Relaxed structures: Nb2RuCu

A uniaxial stress strained Nb2RuCu along [001]. Positive strain is tensile. The atoms and the rest of the lattice relaxed, so that the only stress is the imposed one.

Nb2RuCu (P4/mmm), unstable to distortion according to a learned potential, relaxed in r2SCAN (VASP):
{"group": "P4/mmm", "cell": {"a": 3.008, "c": 6.831}, "sites": [["Cu", "1d", 0.5, 0.5, 0.5], ["Nb", "2g", 0, 0, 0.2482], ["Ru", "1c", 0.5, 0.5, 0]]}

Nb2RuCu (P4/mmm), -1% uniaxial strain along [001], relaxed in r2SCAN (VASP):
{"group": "P4/mmm", "cell": {"a": 3.02, "c": 6.762}, "sites": [["Cu", "1d", 0.5, 0.5, 0.5], ["Nb", "2g", 0, 0, 0.249], ["Ru", "1c", 0.5, 0.5, 0]]}

Nb2RuCu (P4/mmm), -1% uniaxial strain along [001], relaxed in PBEsol (VASP):
{"group": "P4/mmm", "cell": {"a": 2.982, "c": 6.796}, "sites": [["Cu", "1d", 0.5, 0.5, 0.5], ["Nb", "2g", 0, 0, 0.2481], ["Ru", "1c", 0.5, 0.5, 0]]}

Nb2RuCu (P4/mmm), -2% uniaxial strain along [001], relaxed in r2SCAN (VASP):
{"group": "P4/mmm", "cell": {"a": 3.033, "c": 6.694}, "sites": [["Cu", "1d", 0.5, 0.5, 0.5], ["Nb", "2g", 0, 0, 0.25], ["Ru", "1c", 0.5, 0.5, 0]]}

Nb2RuCu (P4/mmm), -2% uniaxial strain along [001], relaxed in PBEsol (VASP):
{"group": "P4/mmm", "cell": {"a": 2.994, "c": 6.727}, "sites": [["Cu", "1d", 0.5, 0.5, 0.5], ["Nb", "2g", 0, 0, 0.2489], ["Ru", "1c", 0.5, 0.5, 0]]}

Nb2RuCu (P4/mmm), -3% uniaxial strain along [001], relaxed in r2SCAN (VASP):
{"group": "P4/mmm", "cell": {"a": 3.046, "c": 6.626}, "sites": [["Cu", "1d", 0.5, 0.5, 0.5], ["Nb", "2g", 0, 0, 0.2509], ["Ru", "1c", 0.5, 0.5, 0]]}

Nb2RuCu (P4/mmm), -3% uniaxial strain along [001], relaxed in PBEsol (VASP):
{"group": "P4/mmm", "cell": {"a": 3.008, "c": 6.658}, "sites": [["Cu", "1d", 0.5, 0.5, 0.5], ["Nb", "2g", 0, 0, 0.2497], ["Ru", "1c", 0.5, 0.5, 0]]}

Nb2RuCu (P4/mmm), -3% uniaxial strain along [001], other dimensions held, relaxed in r2SCAN (VASP):
{"group": "P4/mmm", "cell": {"a": 3.007, "c": 6.626}, "sites": [["Cu", "1d", 0.5, 0.5, 0.5], ["Nb", "2g", 0, 0, 0.2512], ["Ru", "1c", 0.5, 0.5, 0]]}

Nb2RuCu (P4/mmm), -3% uniaxial strain along [001], other dimensions held, relaxed in PBEsol (VASP):
{"group": "P4/mmm", "cell": {"a": 2.97, "c": 6.658}, "sites": [["Cu", "1d", 0.5, 0.5, 0.5], ["Nb", "2g", 0, 0, 0.2502], ["Ru", "1c", 0.5, 0.5, 0]]}
